Crystal record: CsBiTi2O6 (P4/mmm)

CsBiTi2O6 was modelled from CsLaTi2O6 (P4/mmm; itself made from BaTiO3 by substitution) by replacing La by Nd, then replacing Nd by Bi.

How was it computed?
VASP relaxed the cell in PBE, with PBE PAW potentials (O, Ti_sv, Cs_sv, Bi_d), a 520 eV cutoff, Gaussian smearing of 0.02 eV. That geometry also served for the hybrid HSE03 (VASP). A copy was also relaxed with the machine-learned potential MACE-MPA-0.

Computing times, on virtual CPUs of a shared server
Method | k-points | One run
PBE (VASP) | 6×6×3 | 89 s on 2 CPUs
SCAN (VASP) | 6×6×3 | 3.7 min on 2 CPUs
HSE03 (VASP) | 3×3×2 | 3.7 min on 4 CPUs
MACE-MPA-0 | n/a | under 1 s on 1 CPU
One run is the wall time to compute the 10-atom cell from scratch, at fixed geometry with those k-points, plus any analysis of its bands, orbitals and charges, which differs between methods.

A machine-learned potential finds that this structure, once disturbed, distorts and gains at least 156 meV per atom. The HSE03 k-mesh misses a band edge, which was reached by a step of 0.16 eV along the PBE bands. Spin-orbit coupling is left out of the properties listed below, though the crystal holds Bi.

Where are the atoms?
The crystal is tetragonal (P4/mmm). Its primitive cell in POSCAR format:
CsBiTi2O6
1.0
4.0461 0 0
0 4.0461 0
0 0 7.8343
O Ti Cs Bi
6 2 1 1
Direct
0 0 0
0.5 0 0.7173
0 0.5 0.7173
0 0 0.5
0.5 0 0.2827
0 0.5 0.2827
0 0 0.746
0 0 0.254
0.5 0.5 0
0.5 0.5 0.5

What is known of its stability?
At 0 K, MACE-MPA-0 finds it unstable, with imaginary vibration at the zone centre (down to 221i cm⁻¹).

What does the calculation predict?
Band gap (eV): PBE gives 1.59, HSE03 gives 2.62
Formation energy (eV/atom): PBE gives −2.266, MACE-MPA-0 gives −2.412
Volume per atom (Å³): PBE gives 12.83, MACE-MPA-0 gives 12.81

In PBE the gap is indirect; the valence edge is mainly O p; the conduction edge is mainly Ti d.